Relaxed structures: In4Al3As6Sb

One point defect at a time was put into In4Al3As6Sb: As vacancy (site 2 of 6); As vacancy (site 3 of 6); In vacancy (site 1 of 4). The perfect cell has 42 atoms. Its lattice was held, and the atoms relaxed.

A neutral As vacancy (site 2 of 6) in In4Al3As6Sb (Cm), 42-atom cell, spin-polarized, relaxed in r2SCAN:
41
Lattice="-6.3564 3.6699 -0.0001 0 7.3398 -0.0001 -0.0003 2.4468 -24.2253" pbc="T T T"
As -2.113 6.161 -24.169
As -4.199 9.773 -24.165
As -0.025 9.774 -24.141
Al -2.116 3.677 -23.416
Al -4.226 7.348 -23.415
Al -6.352 11.011 -23.416
As -2.117 3.688 -20.94
As -4.247 7.337 -20.939
As -6.341 11.005 -20.94
In -4.235 4.897 -19.966
In -6.355 8.566 -19.966
In -2.116 8.566 -20
As -4.237 4.895 -17.292
As -0.001 4.894 -17.291
As -2.118 8.563 -17.312
Al -0.003 2.446 -16.557
Al -4.235 9.786 -16.558
Al -2.119 6.12 -16.548
As -0.002 2.444 -14.084
As -2.122 6.115 -14.069
As -4.238 9.785 -14.085
In -2.12 3.662 -13.119
In -4.245 7.342 -13.12
In -6.354 11.01 -13.12
As -2.122 3.637 -10.457
As -4.266 7.352 -10.458
As -6.34 11.019 -10.459
In -4.207 4.91 -9.502
In -0.041 4.91 -9.489
In -2.124 8.517 -9.488
Sb -4.185 4.92 -6.643
Sb -0.082 4.922 -6.625
Sb -2.132 8.472 -6.623
Al -0.009 2.434 -5.765
Al -4.251 9.78 -5.765
Al -2.143 6.096 -5.366
As -6.345 6.119 -3.338
As -4.232 9.798 -3.338
In -2.104 3.99 -2.657
In -3.958 7.198 -2.65
In -0.24 7.204 -2.614

A neutral As vacancy (site 2 of 6) in In4Al3As6Sb (Cm), 42-atom cell, spin-polarized, relaxed in PBEsol:
41
Lattice="-6.3418 3.6614 -0.0002 -0.0001 7.3226 -0.0001 -0.0007 2.4413 -24.1259" pbc="T T T"
As -2.112 6.142 -24.086
As -4.191 9.742 -24.104
As -0.033 9.742 -24.096
Al -2.113 3.658 -23.352
Al -4.229 7.324 -23.352
Al -6.336 10.983 -23.351
As -2.113 3.678 -20.872
As -4.243 7.316 -20.872
As -6.324 10.977 -20.872
In -4.225 4.884 -19.895
In -0.001 4.884 -19.895
In -2.113 8.542 -19.938
As -2.114 8.543 -17.255
As -4.226 4.884 -17.227
As -0.002 4.884 -17.227
Al -0.004 2.44 -16.496
Al -2.114 6.107 -16.482
Al -4.225 9.763 -16.496
As -0.003 2.44 -14.02
As -2.115 6.104 -13.998
As -4.227 9.763 -14.02
In -2.115 3.655 -13.051
In -4.238 7.327 -13.052
In -6.335 10.987 -13.052
As -2.116 3.629 -10.396
As -4.264 7.343 -10.396
As -6.312 11.003 -10.396
In -4.184 4.911 -9.429
In -0.05 4.911 -9.424
In -2.117 8.491 -9.434
Sb -4.122 4.952 -6.576
Sb -0.116 4.952 -6.569
Sb -2.119 8.424 -6.581
Al -0.005 2.445 -5.751
Al -4.231 9.771 -5.752
Al -2.123 6.116 -5.146
As -6.339 6.091 -3.326
As -4.225 9.76 -3.326
In -2.107 3.971 -2.657
In -3.941 7.149 -2.682
In -0.28 7.144 -2.671

A neutral As vacancy (site 3 of 6) in In4Al3As6Sb (Cm), 42-atom cell, spin-polarized, relaxed in r2SCAN:
41
Lattice="-6.3564 3.6699 -0.0001 0 7.3398 -0.0001 -0.0003 2.4468 -24.2253" pbc="T T T"
As -2.119 6.115 -24.055
As -0.002 2.447 -24.035
As -4.236 9.787 -24.035
Al -2.119 3.673 -23.293
Al -4.236 7.339 -23.304
Al -0.003 7.339 -23.303
As -2.121 3.675 -20.819
As -4.237 7.342 -20.835
As -0.004 7.342 -20.835
In -4.248 4.9 -19.869
In -6.352 8.569 -19.87
In -2.121 8.563 -19.87
As -4.26 4.912 -17.195
As -6.344 8.581 -17.196
As -2.123 8.558 -17.196
Al -2.124 6.094 -16.462
Al -4.213 9.814 -16.451
Al -0.036 2.475 -16.446
As -0.053 2.492 -13.971
As -2.127 6.097 -13.995
As -4.205 9.829 -13.979
In -4.243 7.359 -13.096
In -0.01 7.358 -13.096
In -2.134 3.709 -12.835
As -4.217 7.324 -10.482
As -0.007 7.318 -10.482
In -3.958 4.702 -9.821
In -0.26 4.702 -9.797
In -2.108 8.855 -9.75
Sb -4.208 4.867 -6.928
Sb -0.017 4.868 -6.912
Sb -2.114 8.575 -6.878
Al -6.339 6.105 -5.927
Al -2.116 6.097 -5.925
Al -4.241 9.78 -5.926
As -6.339 6.106 -3.454
As -2.117 6.122 -3.453
As -4.248 9.778 -3.453
In -2.115 3.664 -2.513
In -4.234 7.337 -2.482
In -6.356 11.007 -2.482

A neutral As vacancy (site 3 of 6) in In4Al3As6Sb (Cm), 42-atom cell, spin-polarized, relaxed in PBEsol:
41
Lattice="-6.3418 3.6614 -0.0002 -0.0001 7.3226 -0.0001 -0.0007 2.4413 -24.1259" pbc="T T T"
As -2.115 6.102 -23.964
As -0.003 2.442 -23.94
As -4.227 9.765 -23.94
Al -2.115 3.666 -23.198
Al -4.226 7.322 -23.212
Al -0.004 7.322 -23.212
As -2.116 3.662 -20.721
As -4.227 7.322 -20.742
As -0.003 7.321 -20.742
In -4.238 4.886 -19.776
In -6.335 8.546 -19.777
In -2.115 8.535 -19.776
As -4.253 4.895 -17.111
As -2.116 8.521 -17.111
As -6.323 8.556 -17.111
Al -0.04 2.464 -16.366
Al -2.117 6.061 -16.372
Al -4.194 9.786 -16.37
As -0.067 2.48 -13.891
As -2.119 6.041 -13.9
As -4.174 9.801 -13.897
In -4.233 7.328 -13.046
In -0.005 7.326 -13.046
In -2.124 3.672 -12.676
As -4.221 7.319 -10.436
As -6.337 10.97 -10.436
In -3.925 4.7 -9.798
In -0.288 4.693 -9.779
In -2.101 8.869 -9.768
Sb -4.204 4.87 -6.923
Sb -0.02 4.869 -6.909
Sb -2.112 8.571 -6.9
Al -6.334 6.103 -5.923
Al -2.115 6.1 -5.925
Al -4.23 9.769 -5.924
As -2.114 6.118 -3.451
As -4.242 9.76 -3.451
As -6.327 6.098 -3.45
In -2.114 3.663 -2.515
In -4.226 7.326 -2.478
In -0.002 7.326 -2.478

A neutral In vacancy (site 1 of 4) in In4Al3As6Sb (Cm), 42-atom cell, relaxed in r2SCAN:
41
Lattice="-6.3564 3.6699 -0.0001 0 7.3398 -0.0001 -0.0003 2.4468 -24.2253" pbc="T T T"
As -0.001 2.445 -24.078
As -2.119 6.115 -24.092
As -4.238 9.785 -24.078
Al -2.12 3.684 -23.405
Al -4.225 7.331 -23.405
Al -0.014 7.331 -23.405
As -2.119 3.678 -20.918
As -4.231 7.335 -20.919
As -0.007 7.335 -20.919
In -4.239 4.893 -19.977
In 0 4.893 -19.977
In -2.119 8.562 -19.978
As -4.24 4.893 -17.303
As -6.354 8.563 -17.303
As -2.119 8.565 -17.304
Al -0.002 2.448 -16.576
Al -2.119 6.116 -16.579
Al -4.236 9.787 -16.576
As -0.003 2.449 -14.109
As -2.119 6.114 -14.113
As -4.235 9.789 -14.109
In -2.119 3.671 -13.151
In -4.238 7.34 -13.168
In 0 7.34 -13.168
As -2.119 3.672 -10.501
As -4.237 7.342 -10.522
As 0 7.342 -10.522
In -4.245 4.9 -9.556
In -6.348 8.57 -9.556
In -2.119 8.556 -9.556
Sb -4.24 4.894 -6.717
Sb -6.354 8.564 -6.717
Sb -2.119 8.562 -6.718
Al -0.016 2.456 -5.669
Al -2.119 6.099 -5.672
Al -4.221 9.796 -5.67
As -0.237 2.583 -3.248
As -2.119 5.841 -3.25
As -4.001 9.923 -3.248
In -4.237 7.339 -2.534
In -0.001 7.339 -2.534

A neutral In vacancy (site 1 of 4) in In4Al3As6Sb (Cm), 42-atom cell, relaxed in PBEsol:
41
Lattice="-6.3418 3.6614 -0.0002 -0.0001 7.3226 -0.0001 -0.0007 2.4413 -24.1259" pbc="T T T"
As 0 2.442 -23.994
As -4.228 9.764 -23.994
Al -2.114 3.694 -23.348
Al -4.201 7.308 -23.348
Al -0.028 7.307 -23.347
As -2.114 3.676 -20.858
As -4.218 7.318 -20.859
As -0.01 7.318 -20.858
In -4.231 4.882 -19.916
In -6.339 8.544 -19.916
In -2.114 8.547 -19.917
As -4.231 4.883 -17.246
As -6.339 8.544 -17.246
As -2.114 8.547 -17.247
Al -0.002 2.443 -16.518
Al -2.114 6.102 -16.524
Al -4.226 9.766 -16.518
As -2.115 6.098 -14.052
As -0.005 2.443 -14.046
As -4.225 9.766 -14.046
In -2.115 3.663 -13.084
In -4.228 7.323 -13.107
In -0.001 7.323 -13.107
As -4.228 7.324 -10.465
As -0.001 7.323 -10.465
As -2.115 3.663 -10.437
In -4.239 4.889 -9.495
In -6.332 8.55 -9.495
In -2.115 8.533 -9.495
Sb -4.233 4.881 -6.665
Sb -6.339 8.542 -6.666
Sb -2.115 8.536 -6.667
Al -0.019 2.448 -5.602
Al -2.115 6.079 -5.604
Al -4.211 9.771 -5.602
As -3.928 2.613 -3.179
As -0.301 2.613 -3.178
As -2.114 5.752 -3.179
In -4.227 7.321 -2.544
In -0.001 7.321 -2.544
As -2.113 3.662 -0.001
